Relaxed structures: Sn3S2Se2Te2

In Sn3S2Se2Te2, every Sn atom was replaced by Ge or Mo. Each began in the structure of Sn3S2Se2Te2, and the atoms and the lattice relaxed within its symmetry.

Sn3S2Se2Te2 (P3m1), relaxed in rVV10:
{"group": "P3m1", "cell": {"a": 3.934, "c": 18.696}, "sites": [["S", "1a", 0, 0, 0.5759], ["S", "1a", 0, 0, 0.9156], ["Se", "1c", "2/3", "1/3", 0.08], ["Se", "1c", "2/3", "1/3", 0.4335], ["Sn", "1b", "1/3", "2/3", 0.3474], ["Sn", "1b", "1/3", "2/3", 0.6538], ["Sn", "1b", "1/3", "2/3", 0.9937], ["Te", "1a", 0, 0, 0.2426], ["Te", "1c", "2/3", "1/3", 0.7575]]}

Ge3S2Se2Te2 (P3m1), relaxed in rVV10:
{"group": "P3m1", "cell": {"a": 3.604, "c": 19.59}, "sites": [["Ge", "1b", "1/3", "2/3", 0.3535], ["Ge", "1b", "1/3", "2/3", 0.6464], ["Ge", "1b", "1/3", "2/3", 0.9944], ["S", "1a", 0, 0, 0.5778], ["S", "1a", 0, 0, 0.9223], ["Se", "1c", "2/3", "1/3", 0.0742], ["Se", "1c", "2/3", "1/3", 0.4295], ["Te", "1a", 0, 0, 0.2328], ["Te", "1c", "2/3", "1/3", 0.7691]]}

Mo3S2Se2Te2 (P3m1), unstable to distortion according to a learned potential, relaxed in r2SCAN+rVV10:
{"group": "P3m1", "cell": {"a": 3.339, "c": 19.814}, "sites": [["Mo", "1b", "1/3", "2/3", 0.35], ["Mo", "1b", "1/3", "2/3", 0.6523], ["Mo", "1b", "1/3", "2/3", 0.9903], ["S", "1a", 0, 0, 0.58], ["S", "1a", 0, 0, 0.9163], ["Se", "1c", "2/3", "1/3", 0.0754], ["Se", "1c", "2/3", "1/3", 0.4321], ["Te", "1a", 0, 0, 0.2513], ["Te", "1c", "2/3", "1/3", 0.7522]]}

Mo3S2Se2Te2 (P3m1), unstable to distortion according to a learned potential, relaxed in rVV10:
{"group": "P3m1", "cell": {"a": 3.393, "c": 19.779}, "sites": [["Mo", "1b", "1/3", "2/3", 0.3497], ["Mo", "1b", "1/3", "2/3", 0.6523], ["Mo", "1b", "1/3", "2/3", 0.99], ["S", "1a", 0, 0, 0.5791], ["S", "1a", 0, 0, 0.9151], ["Se", "1c", "2/3", "1/3", 0.0769], ["Se", "1c", "2/3", "1/3", 0.4335], ["Te", "1a", 0, 0, 0.2492], ["Te", "1c", "2/3", "1/3", 0.7542]]}

Ge3S2Se2Te2 (P3m1), held on the lattice of Sn3S2Se2Te2, relaxed in r2SCAN+rVV10:
{"group": "P3m1", "cell": {"a": 3.855, "c": 19.028}, "sites": [["Ge", "1b", "1/3", "2/3", 0.3482], ["Ge", "1b", "1/3", "2/3", 0.6551], ["Ge", "1b", "1/3", "2/3", 0.9929], ["S", "1a", 0, 0, 0.5864], ["S", "1a", 0, 0, 0.9248], ["Se", "1c", "2/3", "1/3", 0.0674], ["Se", "1c", "2/3", "1/3", 0.4235], ["Te", "1a", 0, 0, 0.2557], ["Te", "1c", "2/3", "1/3", 0.746]]}

Ge3S2Se2Te2 (P3m1), held on the lattice of Sn3S2Se2Te2, relaxed in rVV10:
{"group": "P3m1", "cell": {"a": 3.934, "c": 18.696}, "sites": [["Ge", "1b", "1/3", "2/3", 0.3553], ["Ge", "1b", "1/3", "2/3", 0.6476], ["Ge", "1b", "1/3", "2/3", 0.9924], ["S", "1a", 0, 0, 0.5766], ["S", "1a", 0, 0, 0.9197], ["Se", "1c", "2/3", "1/3", 0.0718], ["Se", "1c", "2/3", "1/3", 0.4337], ["Te", "1a", 0, 0, 0.2498], ["Te", "1c", "2/3", "1/3", 0.7531]]}
